Relaxed structures from a DFT study of Zr on Nb's site in LiNbO3 (R3c)

They can include metastable forms and reference structures, such as a clean host or a free molecule. Learned potentials proposed many of the starting structures, and made any amorphous part.

A periodic cell (Li38Nb37O114Zr, charge +3), relaxed in r2SCAN:
190
Lattice="7.7065 10.3818 4.6279 12.8441 -1.4831 -4.6279 -5.1376 11.8649 -4.6279" pbc="T T T"
O 8.389 8.934 -7.69
O 6.012 10.439 -7.738
O 8.795 11.717 -7.493
Li 10.224 8.695 -7.058
Li 5.022 8.785 -6.944
Li 7.699 13.416 -6.801
O 9.725 11.091 -6.543
Zr 7.411 10.284 -6.393
Nb 10.282 5.937 -6.25
Nb 2.594 10.345 -6.238
Nb 10.293 14.827 -6.234
O 12.147 3.023 -5.366
O 9.275 4.57 -5.354
O 9.583 7.569 -5.413
O 11.737 9.06 -5.35
O -0.916 10.214 -5.351
O 4.261 10.189 -5.362
O 1.928 11.918 -5.376
O 12.163 11.925 -5.363
O 11.968 14.638 -5.358
O 9.609 16.378 -5.366
O 6.809 5.732 -5.345
O 11.909 5.781 -5.321
O 4.403 7.427 -5.339
O 6.646 8.879 -5.301
O 1.569 9.033 -5.319
O 7.059 11.937 -5.33
O 4.134 13.457 -5.317
O 9.291 13.518 -5.324
O 6.805 14.64 -5.347
O 11.863 17.895 -5.333
Li 0.148 11.762 -4.747
Li 10.282 2.987 -4.603
Li 2.559 7.397 -4.606
Li 7.693 7.398 -4.614
Li 12.903 7.391 -4.627
Li 5.142 11.857 -4.59
Li 7.714 16.261 -4.597
Li 12.837 16.296 -4.599
Li 10.365 12.049 -4.539
Nb 10.2 0.065 -3.983
Nb 7.77 4.445 -3.954
Nb -0.021 8.838 -3.962
Nb 12.843 4.436 -3.899
Nb 5.154 8.863 -3.904
Nb 2.544 13.312 -3.906
Nb 7.663 13.279 -3.921
Nb 12.86 13.354 -3.918
Nb 10.271 17.743 -3.899
Nb 15.379 17.756 -3.917
Nb 10.354 8.715 -3.842
O 8.58 -0.186 -3.057
O 5.817 1.529 -3.075
O 6.036 4.292 -3.051
O -1.715 8.646 -3.079
O 3.427 8.685 -3.055
O 8.594 8.715 -3.111
O 13.697 8.668 -3.059
O 10.893 10.399 -3.138
O 8.711 11.942 -3.069
O 0.803 13.108 -3.071
O 11.179 13.141 -3.057
O -1.858 14.885 -3.075
O 10.963 1.505 -3.022
O 3.556 3.053 -3.031
O 8.694 3.066 -3.042
O 13.844 3.075 -3.043
O 11.16 4.235 -3.041
O 3.232 5.958 -3.02
O 8.404 5.975 -3.047
O 13.531 5.967 -3.017
O 11.253 7.397 -2.962
O 0.969 7.537 -3.033
O 6.111 7.506 -2.994
O 5.788 10.417 -3.021
O 16.067 10.41 -3.044
O 0.493 10.475 -3.048
O 3.509 11.962 -3.008
O 13.838 11.962 -3.031
O 6 13.142 -3.021
O 16.294 13.158 -3.041
O 3.223 14.854 -3.034
O 8.352 14.87 -3.036
O 13.535 14.871 -3.029
O 0.99 16.408 -3.034
O 6.106 16.415 -3.014
O 11.266 16.39 -3.029
O 16.381 16.418 -3.03
O 3.455 17.593 -3.035
O 8.599 17.596 -3.031
O 13.713 17.594 -3.034
O 10.937 19.318 -3.034
O -2.062 12.039 -2.776
Li 7.698 1.443 -2.289
Li 0.025 5.921 -2.292
Li 15.424 5.887 -2.291
Li 5.119 5.965 -2.3
Li 2.545 10.329 -2.32
Li 12.81 10.343 -2.33
Li 7.701 10.351 -2.323
Li -0.003 14.805 -2.297
Li 5.12 14.798 -2.322
Li 10.252 14.783 -2.314
Li 15.396 14.822 -2.3
Li 7.697 19.249 -2.321
Li 10.263 5.839 -2.216
Nb 5.243 3.065 -1.723
Nb 10.265 2.942 -1.58
Nb 2.58 7.424 -1.616
Nb 7.712 7.397 -1.603
Nb 17.97 7.387 -1.591
Nb 5.119 11.839 -1.583
Nb 10.264 11.821 -1.622
Nb 15.363 11.838 -1.621
Nb 0.034 11.862 -1.567
Nb 2.54 16.296 -1.622
Nb 7.71 16.253 -1.616
Nb 12.826 16.287 -1.572
Nb 5.125 20.752 -1.61
Nb 12.898 7.366 -1.545
O 1.877 8.974 -0.751
O 17.297 8.96 -0.766
O 11.954 11.623 -0.778
O 17.105 11.682 -0.754
O 1.9 0.094 -0.72
O 4.261 1.526 -0.742
O 6.816 2.774 -0.734
O 1.666 2.874 -0.739
O 4.453 4.47 -0.735
O 9.595 4.497 -0.726
O 6.726 6.035 -0.719
O 11.881 6.02 -0.678
O 1.528 6.087 -0.738
O 4.24 7.21 -0.724
O 9.388 7.219 -0.73
O 14.563 7.231 -0.701
O 7.029 8.943 -0.741
O 12.165 8.921 -0.738
O 4.12 10.484 -0.701
O 9.281 10.474 -0.726
O 14.436 10.466 -0.722
O 19.629 10.488 -0.667
O 1.645 11.681 -0.689
O 6.802 11.671 -0.726
O 4.441 13.388 -0.711
O 9.6 13.358 -0.733
O 14.729 13.378 -0.72
O 1.584 14.923 -0.724
O 6.707 14.931 -0.697
O 11.849 14.907 -0.712
O 4.242 16.124 -0.72
O 9.379 16.102 -0.717
O 1.879 17.831 -0.724
O 7.029 17.847 -0.745
O 4.137 19.406 -0.724
O 1.673 20.55 -0.739
Li 12.831 13.29 -0.068
Li 7.725 4.436 0.027
Li 2.56 4.604 0.005
Li 5.141 8.879 0.004
Li 10.279 8.877 0.014
Li 15.429 8.861 0.029
Li 2.578 13.323 0.032
Li 7.716 13.318 -0.044
Li 5.133 17.806 -0.028
Nb 2.711 1.727 0.3
Nb 5.152 5.924 0.712
Nb 10.278 5.915 0.729
Nb 2.565 10.322 0.739
Nb 12.847 10.345 0.702
Nb 7.682 10.355 0.7
Nb 10.272 14.81 0.711
Nb 5.079 14.872 0.671
O 3.463 5.74 1.562
O 5.822 7.455 1.587
O 10.943 7.468 1.602
O 3.541 8.966 1.603
O 8.685 9.018 1.601
O 13.825 8.999 1.601
O 6.01 10.173 1.574
O 11.16 10.179 1.56
O 8.36 11.909 1.584
O 6.08 13.436 1.6
O 8.588 14.619 1.58
O 5.805 16.349 1.628
Li 10.241 11.819 1.986
Li 7.706 7.404 2.323
Li 5.059 11.793 2.255
Nb 7.539 13.36 2.92
Li 7.721 10.296 4.443

A periodic cell (Li38Nb37O114Zr, charge +2, atomic moments summing to 0.8 μB), relaxed in r2SCAN:
190
Lattice="7.7065 10.3818 4.6279 12.8441 -1.4831 -4.6279 -5.1376 11.8649 -4.6279" pbc="T T T"
O 5.999 10.454 -7.767
O 8.37 8.992 -7.661
O 8.914 11.614 -7.307
Li 10.313 8.877 -7.14
Li 4.991 8.779 -6.947
Li 7.643 13.494 -6.784
Nb 10.303 5.988 -6.263
Zr 7.315 10.303 -6.311
Nb 2.589 10.375 -6.224
O 9.383 11.054 -6.172
Nb 10.293 14.846 -6.231
O 12.173 3.025 -5.35
O 9.292 4.611 -5.361
O 6.818 5.756 -5.351
O 9.584 7.588 -5.399
O 11.725 9.087 -5.373
O -0.881 10.193 -5.356
O 4.278 10.196 -5.369
O 12.181 11.94 -5.367
O 9.606 16.389 -5.359
O 11.93 5.793 -5.324
O 4.396 7.432 -5.333
O 6.629 8.836 -5.276
O 1.588 9.017 -5.343
O 1.923 11.923 -5.346
O 6.964 12.002 -5.332
O 4.147 13.477 -5.343
O 9.28 13.53 -5.328
O 6.803 14.68 -5.342
O 11.967 14.657 -5.349
O 11.858 17.914 -5.342
Li 10.301 3.003 -4.63
Li 2.559 7.391 -4.601
Li 7.704 7.401 -4.592
Li 12.895 7.418 -4.625
Li 0.111 11.766 -4.626
Li 5.112 11.89 -4.566
Li 7.717 16.293 -4.586
Li 12.855 16.321 -4.605
Li 10.374 12.037 -4.543
Nb -2.21 13.403 -4.157
Nb 10.199 0.084 -3.979
Nb 7.789 4.474 -3.969
Nb 12.857 4.449 -3.902
Nb 10.346 8.746 -3.851
Nb 0.036 8.864 -3.931
Nb 5.138 8.871 -3.88
Nb 7.663 13.308 -3.912
Nb 2.587 13.354 -3.903
Nb 12.869 13.373 -3.917
Nb 10.277 17.764 -3.898
Nb 15.39 17.809 -3.903
O 5.847 1.561 -3.094
O 6.051 4.326 -3.067
O -1.675 8.704 -3.064
O 8.595 8.742 -3.101
O 13.7 8.691 -3.054
O 10.899 10.426 -3.146
O 16.08 10.434 -3.05
O -1.5 11.961 -3.131
O 8.701 11.957 -3.076
O 11.182 13.159 -3.057
O -1.833 14.889 -3.051
O 8.577 -0.166 -3.046
O 10.967 1.531 -3.028
O 3.577 3.067 -3.035
O 8.705 3.092 -3.05
O 13.843 3.078 -3.029
O 11.17 4.258 -3.04
O 3.255 5.964 -3.023
O 8.412 6.005 -3.046
O 13.536 5.98 -3.011
O 11.262 7.429 -2.973
O 0.984 7.498 -3.035
O 6.109 7.522 -2.972
O 3.424 8.693 -3.041
O 0.686 10.407 -3.026
O 5.802 10.423 -3.016
O 3.562 11.99 -3.023
O 13.841 11.978 -3.041
O 0.903 13.176 -3.037
O 6.012 13.175 -2.995
O 16.306 13.177 -3.035
O 3.262 14.895 -3.029
O 8.359 14.883 -3.04
O 13.544 14.89 -3.03
O 1.007 16.438 -3.028
O 6.116 16.435 -3.015
O 11.274 16.411 -3.031
O 16.399 16.463 -3.026
O 3.469 17.627 -3.021
O 8.604 17.607 -3.032
O 13.717 17.614 -3.032
O 10.932 19.336 -3.039
Li 7.713 1.472 -2.289
Li 0.01 5.905 -2.291
Li 15.432 5.919 -2.301
Li 5.126 5.977 -2.284
Li 2.57 10.367 -2.296
Li 7.704 10.37 -2.298
Li 12.817 10.368 -2.329
Li 0.049 14.85 -2.26
Li 5.136 14.831 -2.272
Li 10.258 14.806 -2.311
Li 15.423 14.847 -2.318
Li 7.71 19.267 -2.295
Li 10.273 5.872 -2.22
Nb 5.269 3.099 -1.726
Nb -0.001 2.958 -1.587
Nb 10.267 2.979 -1.586
Nb 2.578 7.413 -1.6
Nb 7.713 7.416 -1.592
Nb 17.958 7.418 -1.599
Nb 10.264 11.842 -1.62
Nb -0.008 11.882 -1.62
Nb 5.133 11.863 -1.575
Nb 15.374 11.863 -1.628
Nb 2.587 16.326 -1.589
Nb 7.712 16.278 -1.602
Nb 12.833 16.304 -1.572
Nb 5.15 20.768 -1.587
Nb 12.902 7.393 -1.547
O 4.309 1.561 -0.805
O 17.277 8.976 -0.767
O 11.953 11.642 -0.776
O 17.102 11.705 -0.754
O 1.904 0.082 -0.665
O 6.848 2.804 -0.739
O 4.469 4.489 -0.728
O 9.592 4.523 -0.72
O 11.88 6.045 -0.683
O 1.556 6.058 -0.72
O 6.738 6.052 -0.709
O 4.248 7.219 -0.722
O 9.395 7.241 -0.722
O 14.562 7.248 -0.701
O 1.884 8.947 -0.722
O 12.169 8.941 -0.726
O 7.036 8.957 -0.725
O 4.128 10.497 -0.713
O 9.285 10.485 -0.73
O 14.434 10.49 -0.729
O 19.594 10.489 -0.688
O 1.644 11.664 -0.722
O 6.816 11.683 -0.717
O 4.454 13.398 -0.691
O 9.594 13.371 -0.733
O 14.742 13.407 -0.729
O 6.712 14.944 -0.695
O 11.86 14.914 -0.723
O 1.588 14.956 -0.72
O 4.255 16.138 -0.706
O 9.388 16.105 -0.719
O 7.042 17.843 -0.732
O 1.897 17.858 -0.709
O 4.151 19.43 -0.701
O 1.667 20.564 -0.739
O 1.679 2.749 -0.643
Li 12.848 13.311 -0.059
Li 2.562 4.489 0.02
Li 5.136 8.895 0.012
Li 10.284 8.896 0.029
Li 15.422 8.889 0.035
Li 2.569 13.338 0.002
Li 7.711 13.335 0.025
Li 5.151 17.806 -0.004
Li 7.728 4.463 0.054
Nb 5.156 5.935 0.726
Nb 10.287 5.939 0.735
Nb 2.557 10.37 0.717
Nb 7.703 10.375 0.716
Nb 12.853 10.376 0.713
Nb 5.141 14.833 0.734
Nb 10.285 14.818 0.713
O 3.466 5.75 1.579
O 5.822 7.476 1.588
O 10.957 7.485 1.606
O 3.55 9.007 1.589
O 8.704 9.034 1.614
O 13.834 9.024 1.604
O 6.029 10.199 1.585
O 11.174 10.213 1.593
O 8.388 11.919 1.599
O 6.135 13.47 1.625
O 8.619 14.62 1.61
O 5.814 16.383 1.624
Li 10.268 11.859 2.16
Li 7.704 7.427 2.341
Li 5.119 11.852 2.285
Li 7.691 10.31 4.456

A periodic cell (Li16Nb15O48Zr, charge +3), relaxed in HSE06:
80
Lattice="-5.1376 -8.8986 0 -10.2753 0 0 -5.1376 -2.9662 -9.2559" pbc="T T T"
Li -12.831 -7.369 -9.229
Li -7.703 -7.266 -9.222
Nb -17.809 -10.124 -8.902
Nb -12.954 -10.344 -8.528
Nb -15.415 -5.977 -8.543
Nb -10.304 -5.958 -8.541
O -14.568 -10.628 -7.652
O -17.318 -8.837 -7.672
O -11.951 -6.23 -7.689
O -6.793 -6.143 -7.675
O -14.775 -4.431 -7.686
O -6.873 -2.898 -7.672
O -12.243 -8.925 -7.573
O -14.425 -7.259 -7.629
O -9.277 -7.197 -7.633
O -9.844 -4.34 -7.635
O -9.153 -10.568 -7.466
O -12.327 -2.765 -7.358
Li -12.89 -4.665 -7.087
Li -7.902 -4.587 -7.054
Li -15.426 -8.892 -6.896
Li -10.28 -8.818 -6.808
O -13.389 -2.266 -6.528
Zr -5.426 -3.047 -6.397
Nb -12.85 -7.405 -6.202
Nb -7.685 -7.395 -6.2
Nb -10.252 -2.98 -6.118
O -8.354 -5.866 -5.356
O -13.459 -5.77 -5.371
O -16.027 -10.318 -5.326
O -10.867 -10.321 -5.306
O -13.852 -8.684 -5.294
O -8.707 -8.67 -5.314
O -16.343 -7.615 -5.31
O -11.239 -7.609 -5.317
O -11.345 -4.236 -5.259
O -8.642 -3.17 -5.282
O -6.147 -4.412 -5.202
Li -10.188 -6.018 -4.701
Li -12.813 -10.328 -4.574
Li -7.598 -10.174 -4.559
Li -15.346 -5.968 -4.646
Nb -10.286 -8.974 -3.915
Nb -15.399 -8.896 -3.89
Nb -7.62 -4.459 -3.925
Nb -12.766 -4.623 -3.779
O -4.21 -4.662 -3.069
O -12.268 -2.964 -3.076
O -11.92 -9.169 -3.021
O -6.768 -9.133 -3.033
O -14.786 -7.352 -2.999
O -9.667 -7.395 -3.013
O -9.377 -4.698 -3.036
O -7.097 -2.97 -2.984
O -9.271 -1.292 -2.993
O -4.116 -1.341 -3.025
O -11.885 -5.913 -2.883
O -6.766 -5.822 -2.911
Li -12.893 -7.572 -2.532
Li -7.768 -7.543 -2.382
Li -5.12 -2.985 -2.318
Li -10.277 -2.925 -2.338
Nb -10.12 -5.863 -1.698
Nb -5.265 -5.958 -1.62
Nb -7.717 -1.483 -1.562
Nb -2.567 -1.509 -1.606
O -8.287 -8.838 -0.754
O -11.203 -1.773 -0.761
O -13.454 -8.811 -0.71
O -13.743 -6.072 -0.696
O -8.576 -6.145 -0.684
O -10.9 -4.486 -0.709
O -5.758 -4.413 -0.715
O -8.716 -2.804 -0.704
O -3.598 -2.754 -0.668
O -6.086 -1.698 -0.693
O -11.133 -7.34 -0.645
O -6.051 -7.247 -0.586
Li -10.257 -0.11 -0.237
Li -4.987 -0.126 -0.148

A periodic cell (Li16Nb15O48Zr, charge +2, net moment 1 μB), relaxed in HSE06:
80
Lattice="-5.1376 -8.8986 0 -10.2753 0 0 -5.1376 -2.9662 -9.2559" pbc="T T T"
Li -7.709 -7.4 -9.232
Li -12.814 -7.349 -9.242
Nb -17.609 -10.332 -8.76
Nb -12.907 -10.305 -8.563
Nb -10.265 -5.969 -8.54
Nb -15.436 -5.93 -8.536
O -14.484 -10.573 -7.655
O -17.3 -8.875 -7.665
O -11.929 -6.18 -7.685
O -6.804 -6.161 -7.672
O -14.814 -4.394 -7.674
O -6.837 -2.868 -7.744
O -11.753 -2.818 -7.724
O -12.228 -8.865 -7.61
O -9.279 -7.274 -7.646
O -14.426 -7.226 -7.644
O -9.677 -4.438 -7.649
O -9.034 -10.705 -7.261
Li -12.801 -4.482 -7.173
Li -7.881 -4.587 -6.989
Li -15.391 -8.87 -6.879
Li -10.38 -8.723 -6.774
Zr -5.531 -3.027 -6.305
Nb -7.712 -7.417 -6.21
Nb -12.878 -7.348 -6.218
Nb -10.283 -2.967 -6.209
O -13.735 -2.345 -6.15
O -13.502 -5.748 -5.371
O -8.639 -3.201 -5.362
O -16.008 -10.325 -5.338
O -11.003 -10.252 -5.316
O -13.865 -8.654 -5.322
O -8.743 -8.7 -5.334
O -16.364 -7.634 -5.317
O -11.263 -7.563 -5.321
O -8.374 -5.914 -5.342
O -11.384 -4.221 -5.332
O -6.188 -4.47 -5.218
Li -10.216 -5.976 -4.71
Li -12.893 -10.335 -4.589
Li -7.591 -10.206 -4.56
Li -15.393 -5.977 -4.59
Nb -15.404 -8.888 -3.902
Nb -10.318 -8.938 -3.902
Nb -7.642 -4.488 -3.897
Nb -12.778 -4.599 -3.815
O -9.656 -7.373 -3.054
O -9.419 -4.665 -3.072
O -4.203 -4.664 -3.05
O -12.282 -2.936 -3.126
O -11.934 -9.119 -2.979
O -6.773 -9.134 -3.044
O -14.784 -7.35 -3.015
O -7.107 -2.959 -3.002
O -9.267 -1.285 -3.007
O -4.155 -1.339 -3.045
O -11.883 -5.875 -2.922
O -6.758 -5.791 -2.917
Li -12.896 -7.509 -2.394
Li -7.724 -7.5 -2.381
Li -10.302 -2.898 -2.36
Li -5.149 -3.002 -2.297
Nb -10.128 -5.838 -1.699
Nb -5.133 -5.972 -1.55
Nb -7.708 -1.487 -1.564
Nb -2.609 -1.5 -1.611
O -8.333 -8.854 -0.768
O -11.228 -1.771 -0.773
O -11.106 -7.313 -0.745
O -8.564 -6.112 -0.721
O -10.905 -4.475 -0.716
O -5.753 -4.434 -0.709
O -8.729 -2.794 -0.706
O -3.587 -2.81 -0.709
O -6.077 -1.734 -0.708
O -13.466 -8.855 -0.642
O -6.077 -7.272 -0.64
O -13.757 -6.209 -0.64
Li -10.312 -0.115 -0.212
Li -5.042 -0.129 -0.008

A periodic cell (Li16Nb15O48Zr, charge +1), relaxed in HSE06:
80
Lattice="-5.1376 -8.8986 0 -10.2753 0 0 -5.1376 -2.9662 -9.2559" pbc="T T T"
Li -12.824 -7.359 -9.245
Li -7.714 -7.404 -9.241
Nb -17.708 -10.347 -8.664
Nb -12.874 -10.314 -8.553
Nb -15.44 -5.957 -8.558
Nb -10.268 -5.952 -8.532
O -6.761 -2.829 -7.753
O -17.277 -8.864 -7.66
O -9.285 -7.273 -7.654
O -14.418 -7.246 -7.661
O -6.813 -6.167 -7.687
O -11.928 -6.138 -7.679
O -14.833 -4.436 -7.724
O -11.706 -2.813 -7.743
O -14.45 -10.577 -7.642
O -12.209 -8.845 -7.624
O -9.636 -4.44 -7.644
O -9.017 -10.706 -7.272
Li -12.874 -4.37 -7.075
Li -7.801 -4.546 -6.975
Li -15.378 -8.873 -6.893
Li -10.3 -8.824 -6.802
Zr -5.407 -2.989 -6.28
Nb -7.715 -7.407 -6.213
Nb -12.862 -7.343 -6.231
Nb -10.276 -2.973 -6.21
O -13.675 -2.523 -6.08
O -15.997 -10.325 -5.352
O -13.508 -5.742 -5.387
O -11.033 -10.221 -5.302
O -8.746 -8.675 -5.329
O -13.86 -8.637 -5.331
O -16.365 -7.625 -5.319
O -11.263 -7.546 -5.318
O -8.371 -5.905 -5.343
O -11.338 -4.241 -5.321
O -8.637 -3.194 -5.346
O -6.193 -4.447 -5.233
Li -7.665 -10.269 -4.684
Li -10.207 -5.966 -4.674
Li -12.901 -10.332 -4.603
Li -15.408 -5.966 -4.603
Nb -15.417 -8.886 -3.907
Nb -10.335 -8.947 -3.914
Nb -7.646 -4.477 -3.903
Nb -12.786 -4.593 -3.839
O -6.785 -9.131 -3.057
O -9.403 -4.693 -3.062
O -4.205 -4.659 -3.053
O -12.281 -2.941 -3.134
O -11.944 -9.108 -2.973
O -14.783 -7.358 -3.016
O -9.673 -7.378 -3.036
O -7.1 -2.952 -3.004
O -9.278 -1.287 -3.02
O -4.171 -1.335 -3.041
O -11.897 -5.864 -2.937
O -6.749 -5.789 -2.93
Li -7.726 -7.488 -2.372
Li -10.299 -2.937 -2.358
Li -12.889 -7.501 -2.324
Li -5.152 -2.993 -2.288
Nb -10.159 -5.888 -1.667
Nb -5.142 -5.96 -1.567
Nb -7.716 -1.49 -1.567
Nb -2.61 -1.498 -1.627
O -8.334 -8.86 -0.758
O -11.236 -1.769 -0.79
O -13.481 -8.872 -0.654
O -11.186 -7.285 -0.722
O -6.097 -7.269 -0.673
O -8.582 -6.12 -0.716
O -10.923 -4.472 -0.742
O -5.76 -4.431 -0.708
O -8.73 -2.814 -0.73
O -3.592 -2.807 -0.723
O -6.08 -1.728 -0.712
O -13.785 -6.208 -0.62
Li -10.316 -0.119 -0.129
Li -5.08 -0.08 -0.019

A periodic cell (Li16Nb15O48Zr, charge -1), relaxed in HSE06:
80
Lattice="-5.1376 -8.8986 0 -10.2753 0 0 -5.1376 -2.9662 -9.2559" pbc="T T T"
Nb -17.966 -10.366 -8.555
Nb -12.864 -10.37 -8.554
Nb -15.411 -5.952 -8.554
Nb -10.276 -5.929 -8.532
O -14.496 -10.589 -7.671
O -9.336 -10.545 -7.711
O -17.334 -8.854 -7.667
O -12.219 -8.856 -7.67
O -14.418 -7.26 -7.667
O -9.284 -7.248 -7.659
O -6.777 -6.159 -7.675
O -11.915 -6.141 -7.661
O -14.74 -4.445 -7.707
O -9.635 -4.414 -7.658
O -11.838 -2.789 -7.669
O -6.757 -2.813 -7.709
Li -15.412 -8.9 -6.954
Li -10.294 -8.899 -6.931
Li -7.694 -4.468 -6.943
Li -12.838 -4.425 -6.94
Zr -5.141 -2.964 -6.26
Nb -12.845 -7.404 -6.219
Nb -7.719 -7.415 -6.219
Nb -10.273 -2.971 -6.217
O -8.375 -5.918 -5.351
O -11.243 -4.293 -5.35
O -16.05 -10.342 -5.345
O -10.951 -10.235 -5.314
O -13.853 -8.725 -5.347
O -8.695 -8.74 -5.349
O -16.354 -7.629 -5.337
O -11.221 -7.591 -5.345
O -13.502 -5.904 -5.344
O -6.22 -4.365 -5.318
O -13.667 -3.199 -5.314
O -8.644 -3.155 -5.337
Li -12.838 -1.495 -4.667
Li -12.842 -10.36 -4.649
Li -10.277 -5.931 -4.61
Li -5.157 -5.932 -4.647
Nb -15.413 -8.895 -3.913
Nb -10.305 -8.945 -3.927
Nb -12.871 -4.399 -3.928
Nb -7.652 -4.445 -3.929
O -9.654 -7.381 -3.058
O -11.843 -5.75 -3.056
O -9.336 -4.678 -3.059
O -11.925 -9.101 -3.001
O -6.773 -9.112 -3.031
O -14.779 -7.379 -3.03
O -6.713 -5.774 -3
O -4.213 -4.657 -3.023
O -12.194 -2.927 -2.998
O -7.063 -2.927 -3.018
O -9.278 -1.309 -3.031
O -4.144 -1.321 -3.02
Li -12.828 -7.383 -2.34
Li -7.74 -7.414 -2.339
Li -10.258 -2.996 -2.334
Li -5.136 -2.967 -2.293
Nb -10.279 -5.931 -1.663
Nb -5.143 -5.933 -1.595
Nb -7.713 -1.478 -1.595
Nb -2.57 -1.48 -1.596
O -13.49 -8.867 -0.715
O -8.358 -8.858 -0.737
O -11.291 -7.234 -0.749
O -6.136 -7.246 -0.719
O -8.65 -6.159 -0.742
O -13.774 -6.132 -0.732
O -10.899 -4.409 -0.748
O -5.774 -4.409 -0.714
O -8.709 -2.809 -0.74
O -3.578 -2.792 -0.714
O -11.217 -1.688 -0.711
O -6.079 -1.695 -0.705
Li -10.29 -8.879 -0.018
Li -5.145 -8.897 -0.017
Li -7.716 -4.463 -0.03
Li -12.829 -4.444 -0.024

A periodic cell (Li16Nb15O48Zr, net moment 1 μB), relaxed in HSE06:
80
Lattice="-5.1376 -8.8986 0 -10.2753 0 0 -5.1376 -2.9662 -9.2559" pbc="T T T"
Nb -17.968 -10.362 -8.553
Nb -12.86 -10.388 -8.55
Nb -15.42 -5.987 -8.571
Nb -10.274 -5.906 -8.547
O -14.49 -10.593 -7.665
O -9.351 -10.528 -7.691
O -17.341 -8.852 -7.66
O -12.192 -8.886 -7.652
O -14.408 -7.271 -7.671
O -9.253 -7.223 -7.68
O -11.896 -6.172 -7.655
O -6.756 -6.15 -7.654
O -14.683 -4.465 -7.738
O -9.639 -4.404 -7.66
O -11.843 -2.784 -7.673
O -6.743 -2.835 -7.724
Li -10.235 -8.81 -7.098
Li -15.424 -8.914 -6.946
Li -12.77 -4.468 -6.946
Li -7.716 -4.462 -6.934
Zr -5.072 -3.097 -6.369
Nb -12.857 -7.433 -6.229
Nb -7.733 -7.417 -6.214
Nb -10.283 -2.963 -6.219
O -13.874 -8.731 -5.354
O -8.747 -8.748 -5.367
O -11.252 -4.297 -5.359
O -16.061 -10.343 -5.342
O -11.21 -7.697 -5.345
O -16.369 -7.63 -5.333
O -13.471 -5.93 -5.345
O -8.375 -5.919 -5.342
O -6.205 -4.351 -5.321
O -13.673 -3.211 -5.314
O -8.66 -3.168 -5.332
O -11.091 -10.332 -5.241
Li -17.999 -10.393 -4.669
Li -12.975 -10.372 -4.601
Li -10.282 -5.899 -4.625
Li -5.153 -5.936 -4.626
Nb -15.435 -8.881 -3.914
Nb -10.267 -8.837 -3.862
Nb -12.853 -4.403 -3.924
Nb -7.654 -4.431 -3.927
O -11.814 -5.756 -3.06
O -4.166 -1.323 -3.064
O -11.895 -9.064 -2.98
O -6.79 -9.111 -3.033
O -14.789 -7.375 -3.032
O -9.589 -7.352 -3.011
O -6.711 -5.754 -3.001
O -9.328 -4.664 -3.04
O -4.197 -4.671 -3.028
O -12.194 -2.926 -2.998
O -7.056 -2.895 -3.041
O -9.273 -1.29 -3.037
Li -10.251 -2.966 -2.358
Li -12.837 -7.368 -2.328
Li -7.687 -7.392 -2.292
Li -5.132 -2.966 -2.311
Nb -10.272 -5.899 -1.63
Nb -5.142 -5.921 -1.599
Nb -7.714 -1.468 -1.593
Nb -2.568 -1.474 -1.602
O -8.712 -2.807 -0.755
O -13.491 -8.854 -0.716
O -8.365 -8.848 -0.747
O -11.285 -7.21 -0.737
O -6.147 -7.237 -0.731
O -13.778 -6.131 -0.723
O -8.655 -6.133 -0.711
O -10.925 -4.384 -0.733
O -5.77 -4.401 -0.719
O -3.586 -2.783 -0.733
O -11.226 -1.684 -0.707
O -6.085 -1.688 -0.698
Li -15.425 -8.88 -0.082
Li -10.289 -8.868 -0.015
Li -7.691 -4.454 -0.029
Li -2.588 -4.437 -0.018

A periodic cell (Li16Nb15O48Zr, charge +3), relaxed in DD-RSH-CAM:
80
Lattice="-5.1376 -8.8986 0 -10.2753 0 0 -5.1376 -2.9662 -9.2559" pbc="T T T"
Li -12.833 -7.36 -9.232
Li -7.706 -7.256 -9.223
Nb -17.815 -10.127 -8.898
Nb -12.968 -10.341 -8.53
Nb -15.418 -5.978 -8.543
Nb -10.309 -5.951 -8.542
O -17.341 -8.845 -7.676
O -11.943 -6.239 -7.689
O -6.784 -6.16 -7.677
O -14.798 -4.438 -7.684
O -6.88 -2.875 -7.67
O -14.562 -10.642 -7.65
O -12.272 -8.926 -7.574
O -14.418 -7.233 -7.627
O -9.272 -7.169 -7.63
O -9.86 -4.346 -7.631
O -9.14 -10.587 -7.462
O -12.34 -2.756 -7.353
Li -12.898 -4.668 -7.103
Li -7.905 -4.596 -7.067
Li -15.431 -8.889 -6.901
Li -10.281 -8.809 -6.8
O -13.383 -2.278 -6.54
Zr -5.434 -3.036 -6.404
Nb -12.849 -7.405 -6.203
Nb -7.683 -7.399 -6.202
Nb -10.248 -2.987 -6.117
O -8.331 -5.874 -5.354
O -13.432 -5.777 -5.366
O -16.007 -10.325 -5.326
O -10.853 -10.314 -5.297
O -13.859 -8.659 -5.291
O -8.717 -8.653 -5.318
O -16.357 -7.633 -5.312
O -11.248 -7.621 -5.32
O -8.657 -3.194 -5.273
O -6.153 -4.389 -5.189
O -11.345 -4.214 -5.247
Li -15.342 -5.964 -4.655
Li -10.169 -6.036 -4.705
Li -12.814 -10.319 -4.567
Li -7.589 -10.157 -4.568
Nb -10.283 -8.976 -3.913
Nb -15.398 -8.893 -3.895
Nb -7.613 -4.46 -3.923
Nb -12.76 -4.625 -3.774
O -4.191 -4.684 -3.066
O -12.284 -2.976 -3.059
O -11.907 -9.178 -3.022
O -6.756 -9.151 -3.036
O -14.804 -7.363 -2.994
O -9.681 -7.401 -3.009
O -9.362 -4.724 -3.026
O -7.118 -2.976 -2.982
O -9.262 -1.272 -2.994
O -4.108 -1.323 -3.025
O -11.875 -5.9 -2.875
O -6.752 -5.804 -2.908
Li -12.891 -7.575 -2.551
Li -7.77 -7.553 -2.393
Li -5.114 -2.989 -2.321
Li -10.271 -2.917 -2.332
Nb -10.12 -5.869 -1.695
Nb -5.264 -5.956 -1.619
Nb -7.71 -1.48 -1.566
Nb -2.57 -1.508 -1.606
O -8.277 -8.846 -0.753
O -11.218 -1.78 -0.759
O -13.437 -8.816 -0.714
O -8.589 -6.163 -0.682
O -13.753 -6.096 -0.687
O -10.872 -4.487 -0.71
O -5.737 -4.416 -0.71
O -8.723 -2.774 -0.7
O -3.605 -2.734 -0.664
O -6.096 -1.709 -0.694
O -11.15 -7.32 -0.633
O -6.059 -7.232 -0.591
Li -10.257 -0.111 -0.268
Li -4.988 -0.127 -0.164
